Relaxed structures: KRhTe2

One point defect at a time was put into KRhTe2: Te-on-Rh antisite; O interstitial. The perfect cell has 28 atoms. Its lattice was held, and the atoms relaxed.

A neutral Te-on-Rh antisite in KRhTe2 (R-3m), 28-atom cell, relaxed in r2SCAN:
{"group": "R-3", "cell": {"a": 10.867, "c": 23.133}, "sites": [["K", "3a", 0, 0, 0], ["K", "18f", 0.0604, 0.2374, 0.6621], ["Rh", "18f", 0.0432, 0.2321, 0.166], ["Te", "3b", 0, 0, 0.5], ["Te", "6c", 0, 0, 0.2223], ["Te", "18f", 0.0484, 0.238, 0.8906], ["Te", "18f", 0.0573, 0.267, 0.4383]]}

A neutral Te-on-Rh antisite in KRhTe2 (R-3m), 28-atom cell, relaxed in PBEsol:
{"group": "R-3", "cell": {"a": 10.81, "c": 22.719}, "sites": [["K", "3b", 0, 0, 0.5], ["K", "18f", 0.0608, 0.8236, 0.1617], ["Rh", "18f", 0.0437, 0.8111, 0.6658], ["Te", "3a", 0, 0, 0], ["Te", "6c", 0, 0, 0.2782], ["Te", "18f", 0.0488, 0.81, 0.3901], ["Te", "18f", 0.0575, 0.7892, 0.9387]]}

A neutral O interstitial in KRhTe2 (R-3m), 28-atom cell, relaxed in r2SCAN:
{"group": "R3", "cell": {"a": 10.867, "c": 23.133}, "sites": [["K", "3a", 0, 0, 0.7149], ["K", "9b", 0.0493, 0.2354, 0.3795], ["K", "9b", 0.1416, 0.7116, 0.7144], ["O", "3a", 0, 0, 0.42], ["Rh", "3a", 0, 0, 0.2137], ["Rh", "9b", 0.0475, 0.2378, 0.8803], ["Rh", "9b", 0.1418, 0.7147, 0.2151], ["Te", "3a", 0, 0, 0.5027], ["Te", "3a", 0, 0, 0.9365], ["Te", "9b", 0.0488, 0.2394, 0.158], ["Te", "9b", 0.0491, 0.2414, 0.6051], ["Te", "9b", 0.1413, 0.7137, 0.4913], ["Te", "9b", 0.1457, 0.7176, 0.9366]]}

A neutral O interstitial in KRhTe2 (R-3m), 28-atom cell, relaxed in PBEsol:
{"group": "R3", "cell": {"a": 10.81, "c": 22.719}, "sites": [["K", "3a", 0, 0, 0.5805], ["K", "9b", 0.045, 0.8085, 0.2477], ["K", "9b", 0.1465, 0.4303, 0.5829], ["O", "3a", 0, 0, 0.8774], ["Rh", "3a", 0, 0, 0.0817], ["Rh", "9b", 0.0481, 0.8084, 0.7468], ["Rh", "9b", 0.143, 0.429, 0.082], ["Te", "3a", 0, 0, 0.3599], ["Te", "3a", 0, 0, 0.7928], ["Te", "9b", 0.0469, 0.8078, 0.4701], ["Te", "9b", 0.0509, 0.8124, 0.0262], ["Te", "9b", 0.1411, 0.4251, 0.3578], ["Te", "9b", 0.1429, 0.4275, 0.8033]]}
